Relaxed structures: Hf2MnIr2NiAl2

In Hf2MnIr2NiAl2, a fraction x of the Ni atoms was replaced by Pt. Every composition used one cell of 16 atoms with 2 of these sites, and the atoms and the lattice relaxed.

Hf2MnIr2NiAl2 (P-4m2), relaxed in vdW-DF3-opt1 (Quantum ESPRESSO):
{"group": "P-4m2", "cell": {"a": 4.341, "c": 6.193}, "sites": [["Al", "2g", 0, 0.5, 0.2441], ["Hf", "2g", 0, 0.5, 0.7522], ["Ir", "1b", 0.5, 0.5, 0], ["Ir", "1d", 0, 0, 0.5], ["Mn", "1a", 0, 0, 0], ["Ni", "1c", 0.5, 0.5, 0.5]]}

Hf4Mn2Ir4NiPtAl4 (I-42m), relaxed in PBEsol (our DFT code):
{"group": "I-42m", "cell": {"a": 6.158, "c": 12.504}, "sites": [["Al", "8i", 0.247, 0.247, 0.3709], ["Hf", "8i", 0.2445, 0.2445, 0.6278], ["Ir", "4c", 0, 0.5, 0], ["Ir", "4e", 0, 0, 0.2468], ["Mn", "4d", 0, 0.5, 0.25], ["Ni", "2b", 0, 0, 0.5], ["Pt", "2a", 0, 0, 0]]}

Hf4Mn2Ir4NiPtAl4 (I-42m), relaxed in vdW-DF3-opt1 (Quantum ESPRESSO):
{"group": "I-42m", "cell": {"a": 6.166, "c": 12.515}, "sites": [["Al", "8i", 0.247, 0.247, 0.3706], ["Hf", "8i", 0.2445, 0.2445, 0.6277], ["Ir", "4c", 0, 0.5, 0], ["Ir", "4e", 0, 0, 0.247], ["Mn", "4d", 0, 0.5, 0.25], ["Ni", "2b", 0, 0, 0.5], ["Pt", "2a", 0, 0, 0]]}

Hf4Mn2Ir4NiPtAl4 (I-42m), relaxed in HSE06 (our DFT code):
{"group": "I-42m", "cell": {"a": 6.165, "c": 12.623}, "sites": [["Al", "8i", 0.2476, 0.2476, 0.3678], ["Hf", "8i", 0.244, 0.244, 0.6281], ["Ir", "4c", 0, 0.5, 0], ["Ir", "4e", 0, 0, 0.2463], ["Mn", "4d", 0, 0.5, 0.25], ["Ni", "2b", 0, 0, 0.5], ["Pt", "2a", 0, 0, 0]]}

Hf2MnIr2PtAl2 (P-4m2), relaxed in r2SCAN (our DFT code):
{"group": "P-4m2", "cell": {"a": 4.38, "c": 6.381}, "sites": [["Al", "2g", 0, 0.5, 0.237], ["Hf", "2g", 0, 0.5, 0.7594], ["Ir", "1b", 0.5, 0.5, 0], ["Ir", "1d", 0, 0, 0.5], ["Mn", "1a", 0, 0, 0], ["Pt", "1c", 0.5, 0.5, 0.5]]}

Hf2MnIr2PtAl2 (P-4m2), relaxed in PBEsol (our DFT code):
{"group": "P-4m2", "cell": {"a": 4.36, "c": 6.359}, "sites": [["Al", "2g", 0, 0.5, 0.2386], ["Hf", "2g", 0, 0.5, 0.7599], ["Ir", "1b", 0.5, 0.5, 0], ["Ir", "1d", 0, 0, 0.5], ["Mn", "1a", 0, 0, 0], ["Pt", "1c", 0.5, 0.5, 0.5]]}

Hf2MnIr2PtAl2 (P-4m2), relaxed in vdW-DF3-opt1 (Quantum ESPRESSO):
{"group": "P-4m2", "cell": {"a": 4.367, "c": 6.361}, "sites": [["Al", "2g", 0, 0.5, 0.2383], ["Hf", "2g", 0, 0.5, 0.7598], ["Ir", "1b", 0.5, 0.5, 0], ["Ir", "1d", 0, 0, 0.5], ["Mn", "1a", 0, 0, 0], ["Pt", "1c", 0.5, 0.5, 0.5]]}

Hf2MnIr2PtAl2 (P-4m2), relaxed in HSE06 (our DFT code):
{"group": "P-4m2", "cell": {"a": 4.373, "c": 6.391}, "sites": [["Al", "2g", 0, 0.5, 0.2342], ["Hf", "2g", 0, 0.5, 0.7597], ["Ir", "1b", 0.5, 0.5, 0], ["Ir", "1d", 0, 0, 0.5], ["Mn", "1a", 0, 0, 0], ["Pt", "1c", 0.5, 0.5, 0.5]]}
